Relaxed structures: GaSb

One point defect at a time was put into GaSb: Sb-on-Ga antisite; Sb vacancy; Ga-on-Sb antisite. The perfect cell has 32 atoms. Its lattice was held, and the atoms relaxed.

A neutral Sb-on-Ga antisite in GaSb (F-43m), 32-atom cell, spin-polarized, relaxed in PBE:
{"group": "I-43m", "cell": {"a": 12.431}, "sites": [["Ga", "6b", 0, 0, 0.5], ["Ga", "24g", 0.0028, 0.253, 0.747], ["Sb", "2a", 0, 0, 0], ["Sb", "8c", 0.1357, 0.1357, 0.1357], ["Sb", "24g", 0.1243, 0.1243, 0.6244]]}

A neutral Sb vacancy in GaSb (F-43m), 32-atom cell, relaxed in PBE:
{"group": "Fmm2", "cell": {"a": 17.58, "b": 17.58, "c": 12.431}, "sites": [["Ga", "8c", 0, 0.1264, 0.6272], ["Ga", "8c", 0, 0.1424, 0.1405], ["Ga", "8d", 0.0903, 0, 0.8974], ["Ga", "8d", 0.1274, 0, 0.3795], ["Ga", "16e", 0.1272, 0.2462, 0.8713], ["Ga", "16e", 0.2471, 0.1211, 0.6225], ["Sb", "4a", 0, 0, 0.5022], ["Sb", "8b", 0.25, 0.25, 0.0023], ["Sb", "8c", 0, 0.2484, 0.4931], ["Sb", "8d", 0.239, 0, 0.9924], ["Sb", "16e", 0.1233, 0.1187, 0.7534], ["Sb", "16e", 0.1287, 0.1241, 0.251]]}

A neutral Ga-on-Sb antisite in GaSb (F-43m), 32-atom cell, relaxed in PBE:
{"group": "I-43m", "cell": {"a": 12.431}, "sites": [["Ga", "2a", 0, 0, 0], ["Ga", "8c", 0.1169, 0.1169, 0.8831], ["Ga", "24g", 0.1251, 0.1251, 0.3735], ["Sb", "6b", 0, 0, 0.5], ["Sb", "24g", 0.0015, 0.2484, 0.7516]]}
